Relaxed structures: NiCu

The outermost plane of Cu on both faces of a (11-20) film of NiCu was replaced by Ru, Ag or Pt. The film has 12 atoms in its cell. They relaxed, at the in-plane lattice that an earlier step gave it.

A (11-20) film of NiCu, about 7 Å thick ({110} on the underlying cubic axes), spin-polarized, relaxed in PBEsol (VASP):
12
Lattice="4.3131 0.0021 0 -1.4187 4.0397 0 0 0 19.1837" pbc="T T F"
Cu -0.709 2.02 6.524
Ni 2.157 0.001 6.637
Cu 0 0 7.686
Ni 1.447 2.021 7.732
Ni 2.157 0.001 8.973
Cu -0.709 2.02 8.977
Cu 0 0 10.207
Ni 1.447 2.021 10.21
Ni 2.157 0.001 11.452
Cu -0.709 2.02 11.498
Ni 1.447 2.021 12.546
Cu 0 0 12.66

A (11-20) film of NiCu, about 7 Å thick ({110} on the underlying cubic axes), spin-polarized, relaxed in LDA (SIESTA):
12
Lattice="4.3131 0.0021 0 -1.4187 4.0397 0 0 0 19.1837" pbc="T T F"
Cu -0.709 2.02 6.597
Ni 2.157 0.001 6.712
Cu 0 0 7.727
Ni 1.447 2.021 7.768
Ni 2.157 0.001 8.997
Cu -0.709 2.02 8.992
Cu 0 0 10.192
Ni 1.447 2.021 10.187
Ni 2.157 0.001 11.416
Cu -0.709 2.02 11.456
Ni 1.447 2.021 12.471
Cu 0 0 12.587

A (11-20) film of NiCu, about 7 Å thick ({110} on the underlying cubic axes), with Ru for the outermost Cu, spin-polarized, relaxed in PBEsol (VASP):
12
Lattice="4.3131 0.0021 0 -1.4187 4.0397 0 0 0 19.1378" pbc="T T F"
Ru -0.709 2.02 6.413
Ni 2.157 0.001 6.539
Cu 0 0 7.68
Ni 1.447 2.021 7.668
Cu -0.709 2.02 8.948
Ni 2.157 0.001 8.953
Cu 0 0 10.19
Ni 1.447 2.021 10.185
Ni 2.157 0.001 11.47
Cu -0.709 2.02 11.457
Ni 1.447 2.021 12.598
Ru 0 0 12.724

A (11-20) film of NiCu, about 7 Å thick ({110} on the underlying cubic axes), with Ru for the outermost Cu, spin-polarized, relaxed in LDA (SIESTA):
12
Lattice="4.3131 0.0021 0 -1.4187 4.0397 0 0 0 19.1378" pbc="T T F"
Ru -0.709 2.02 6.499
Ni 2.157 0.001 6.615
Cu 0 0 7.718
Ni 1.447 2.021 7.688
Ni 2.157 0.001 8.977
Cu -0.709 2.02 8.971
Cu 0 0 10.167
Ni 1.447 2.021 10.161
Cu -0.709 2.02 11.42
Ni 2.157 0.001 11.45
Ni 1.447 2.021 12.523
Ru 0 0 12.638

A (11-20) film of NiCu, about 7 Å thick ({110} on the underlying cubic axes), with Ag for the outermost Cu, spin-polarized, relaxed in PBEsol (VASP):
12
Lattice="4.3131 0.0021 0 -1.4187 4.0397 0 0 0 19.1378" pbc="T T F"
Ag -0.709 2.02 6.18
Ni 2.157 0.001 6.629
Cu 0 0 7.688
Ni 1.447 2.021 7.724
Cu -0.709 2.02 8.926
Ni 2.157 0.001 8.966
Cu 0 0 10.212
Ni 1.447 2.021 10.172
Ni 2.157 0.001 11.414
Cu -0.709 2.02 11.45
Ni 1.447 2.021 12.509
Ag 0 0 12.957

A (11-20) film of NiCu, about 7 Å thick ({110} on the underlying cubic axes), with Ag for the outermost Cu, spin-polarized, relaxed in LDA (SIESTA):
12
Lattice="4.3131 0.0021 0 -1.4187 4.0397 0 0 0 19.1378" pbc="T T F"
Ag -0.709 2.02 6.255
Ni 2.157 0.001 6.699
Cu 0 0 7.737
Ni 1.447 2.021 7.757
Cu -0.709 2.02 8.937
Ni 2.157 0.001 8.99
Ni 1.447 2.021 10.148
Cu 0 0 10.201
Ni 2.157 0.001 11.381
Cu -0.709 2.02 11.401
Ni 1.447 2.021 12.439
Ag 0 0 12.883

A (11-20) film of NiCu, about 7 Å thick ({110} on the underlying cubic axes), with Pt for the outermost Cu, spin-polarized, relaxed in PBEsol (VASP):
12
Lattice="4.3131 0.0021 0 -1.4187 4.0397 0 0 0 19.1378" pbc="T T F"
Pt -0.709 2.02 6.379
Ni 2.157 0.001 6.558
Cu 0 0 7.694
Ni 1.447 2.021 7.682
Cu -0.709 2.02 8.949
Ni 2.157 0.001 8.963
Cu 0 0 10.188
Ni 1.447 2.021 10.175
Cu -0.709 2.02 11.444
Ni 2.157 0.001 11.456
Ni 1.447 2.021 12.58
Pt 0 0 12.759

A (11-20) film of NiCu, about 7 Å thick ({110} on the underlying cubic axes), with Pt for the outermost Cu, spin-polarized, relaxed in LDA (SIESTA):
12
Lattice="4.3131 0.0021 0 -1.4187 4.0397 0 0 0 19.1378" pbc="T T F"
Pt -0.709 2.02 6.442
Ni 2.157 0.001 6.63
Cu 0 0 7.732
Ni 1.447 2.021 7.715
Ni 2.157 0.001 8.984
Cu -0.709 2.02 8.965
Cu 0 0 10.172
Ni 1.447 2.021 10.153
Ni 2.157 0.001 11.423
Cu -0.709 2.02 11.406
Ni 1.447 2.021 12.507
Pt 0 0 12.696
